Relaxed structures: AlP

Biaxial strain was applied to AlP in the (001) plane. Positive strain is tensile. The atoms and the rest of the lattice relaxed, so that the only stress is the imposed one.

AlP (F-43m), -1.6% biaxial strain in the (001) plane, relaxed in PBE (GPAW):
{"group": "I-4m2", "cell": {"a": 3.835, "c": 5.596}, "sites": [["Al", "2a", 0, 0, 0], ["P", "2c", 0, 0.5, 0.25]]}

AlP (F-43m), -1.6% biaxial strain in the (001) plane, relaxed in PBEsol+D3(BJ) (VASP):
{"group": "I-4m2", "cell": {"a": 3.777, "c": 5.52}, "sites": [["Al", "2a", 0, 0, 0], ["P", "2c", 0, 0.5, 0.25]]}

AlP (F-43m), -1.6% biaxial strain in the (001) plane, relaxed in r2SCAN (VASP):
{"group": "I-4m2", "cell": {"a": 3.808, "c": 5.556}, "sites": [["Al", "2a", 0, 0, 0], ["P", "2c", 0, 0.5, 0.25]]}

AlP (F-43m), -1.6% biaxial strain in the (001) plane, relaxed in PBE+D3(BJ) (CP2K):
{"group": "I-4m2", "cell": {"a": 3.794, "c": 5.539}, "sites": [["Al", "2a", 0, 0, 0], ["P", "2c", 0, 0.5, 0.25]]}

AlP (F-43m), -0.8% biaxial strain in the (001) plane, relaxed in PBE (GPAW):
{"group": "I-4m2", "cell": {"a": 3.866, "c": 5.554}, "sites": [["Al", "2a", 0, 0, 0], ["P", "2c", 0, 0.5, 0.25]]}

AlP (F-43m), -0.8% biaxial strain in the (001) plane, relaxed in PBEsol+D3(BJ) (VASP):
{"group": "I-4m2", "cell": {"a": 3.807, "c": 5.475}, "sites": [["Al", "2a", 0, 0, 0], ["P", "2c", 0, 0.5, 0.25]]}

AlP (F-43m), -0.8% biaxial strain in the (001) plane, relaxed in r2SCAN (VASP):
{"group": "I-4m2", "cell": {"a": 3.839, "c": 5.514}, "sites": [["Al", "2a", 0, 0, 0], ["P", "2c", 0, 0.5, 0.25]]}

AlP (F-43m), -0.8% biaxial strain in the (001) plane, relaxed in PBE+D3(BJ) (CP2K):
{"group": "I-4m2", "cell": {"a": 3.825, "c": 5.496}, "sites": [["Al", "2a", 0, 0, 0], ["P", "2c", 0, 0.5, 0.25]]}

AlP (F-43m), +0.8% biaxial strain in the (001) plane, relaxed in PBE (GPAW):
{"group": "I-4m2", "cell": {"a": 3.928, "c": 5.468}, "sites": [["Al", "2a", 0, 0, 0], ["P", "2d", 0, 0.5, 0.75]]}

AlP (F-43m), +0.8% biaxial strain in the (001) plane, relaxed in PBEsol+D3(BJ) (VASP):
{"group": "I-4m2", "cell": {"a": 3.869, "c": 5.381}, "sites": [["Al", "2a", 0, 0, 0], ["P", "2c", 0, 0.5, 0.25]]}

AlP (F-43m), +0.8% biaxial strain in the (001) plane, relaxed in r2SCAN (VASP):
{"group": "I-4m2", "cell": {"a": 3.901, "c": 5.429}, "sites": [["Al", "2a", 0, 0, 0], ["P", "2c", 0, 0.5, 0.25]]}

AlP (F-43m), +0.8% biaxial strain in the (001) plane, relaxed in PBE+D3(BJ) (CP2K):
{"group": "I-4m2", "cell": {"a": 3.887, "c": 5.408}, "sites": [["Al", "2a", 0, 0, 0], ["P", "2d", 0, 0.5, 0.75]]}

AlP (F-43m), +1.6% biaxial strain in the (001) plane, relaxed in PBE (GPAW):
{"group": "I-4m2", "cell": {"a": 3.96, "c": 5.424}, "sites": [["Al", "2a", 0, 0, 0], ["P", "2c", 0, 0.5, 0.25]]}

AlP (F-43m), +1.6% biaxial strain in the (001) plane, relaxed in PBEsol+D3(BJ) (VASP):
{"group": "I-4m2", "cell": {"a": 3.899, "c": 5.332}, "sites": [["Al", "2a", 0, 0, 0], ["P", "2c", 0, 0.5, 0.25]]}

AlP (F-43m), +1.6% biaxial strain in the (001) plane, relaxed in r2SCAN (VASP):
{"group": "I-4m2", "cell": {"a": 3.932, "c": 5.385}, "sites": [["Al", "2a", 0, 0, 0], ["P", "2c", 0, 0.5, 0.25]]}

AlP (F-43m), +1.6% biaxial strain in the (001) plane, relaxed in PBE+D3(BJ) (CP2K):
{"group": "I-4m2", "cell": {"a": 3.918, "c": 5.362}, "sites": [["Al", "2a", 0, 0, 0], ["P", "2c", 0, 0.5, 0.25]]}

AlP (F-43m), +1.6% biaxial strain in the (001) plane, other dimensions held, relaxed in PBE (GPAW):
{"group": "I-4m2", "cell": {"a": 3.96, "c": 5.511}, "sites": [["Al", "2a", 0, 0, 0], ["P", "2c", 0, 0.5, 0.25]]}

AlP (F-43m), +1.6% biaxial strain in the (001) plane, other dimensions held, relaxed in PBEsol+D3(BJ) (VASP):
{"group": "I-4m2", "cell": {"a": 3.899, "c": 5.428}, "sites": [["Al", "2a", 0, 0, 0], ["P", "2c", 0, 0.5, 0.25]]}

AlP (F-43m), +1.6% biaxial strain in the (001) plane, other dimensions held, relaxed in r2SCAN (VASP):
{"group": "I-4m2", "cell": {"a": 3.932, "c": 5.473}, "sites": [["Al", "2a", 0, 0, 0], ["P", "2c", 0, 0.5, 0.25]]}

AlP (F-43m), +1.6% biaxial strain in the (001) plane, other dimensions held, relaxed in PBE+D3(BJ) (CP2K):
{"group": "I-4m2", "cell": {"a": 3.918, "c": 5.453}, "sites": [["Al", "2a", 0, 0, 0], ["P", "2c", 0, 0.5, 0.25]]}
